Crystal record: Hf2ZrVN4 (Cmmm)

Hf2ZrVN4 was built from Hf3VN4 (Cmmm; itself made from HfN by substitution) by replacing 33.3% of the Hf by Zr in an ordered pattern.

The geometry is from PBEsol (420 eV cutoff) under symmetry constraints. Single-point runs followed with the hybrid HSE06 and r2SCAN. Values from the machine-learned potential MACE-MPA-0 follow a separate relaxation.

Computing times, on virtual CPUs of a shared Intel Xeon (Granite Rapids) server
Method | k-points | One run
PBEsol | 8×8×12 | 87 s on 4 CPUs
r2SCAN | 8×8×12 | 1.7 min on 4 CPUs
HSE06 | 4×4×7 | 2.6 min on 6 CPUs
MACE-MPA-0 | n/a | under 1 s on 1 CPU
One run is the wall time to compute the 8-atom cell from scratch, at fixed geometry with those k-points, plus any analysis of its bands, orbitals and charges, which differs between methods.

The density of states is a broadened average over interpolated bands, and can be 20% or more from the value at the Fermi level itself. Bulk Hf2ZrVN4 was computed with parallel spins. At its relaxed geometry under PBEsol, the lower of two antiparallel starts ends within 15 meV per magnetic atom, so the true order is left open.

The crystal is orthorhombic (Cmmm). Its primitive cell in POSCAR format:
Hf2ZrVN4
1.0
3.1142 -4.4285 0
3.1142 4.4285 0
0 0 3.1501
N V Zr Hf
4 1 1 2
Direct
0.7452 0.2548 0
0.7389 0.7389 0.5
0.2611 0.2611 0.5
0.2548 0.7452 0
0.5 0.5 0
0 0 0
0 0.5 0.5
0.5 0 0.5

At 0 K, MACE-MPA-0 finds no imaginary vibration in a supercell of 64 atoms. Its PBEsol energy of mixing from Hf3VN4 and Zr3VN4 in the Cmmm structure is −7 meV/atom.

Property | Method and value
Formation energy (eV/atom) | PBEsol gives −1.673, MACE-MPA-0 gives −1.576
Spin moment per atom (μB) | PBEsol gives 0.12, HSE06 gives 0.23, r2SCAN gives 0.22
Volume per atom (Å³) | PBEsol gives 10.86, MACE-MPA-0 gives 11.17
Bulk modulus (GPa) | MACE-MPA-0 gives 240
Density of states within 0.4 eV of E_F (states/eV per atom) | PBEsol gives 0.40, r2SCAN gives 0.27

It has no band gap in PBEsol.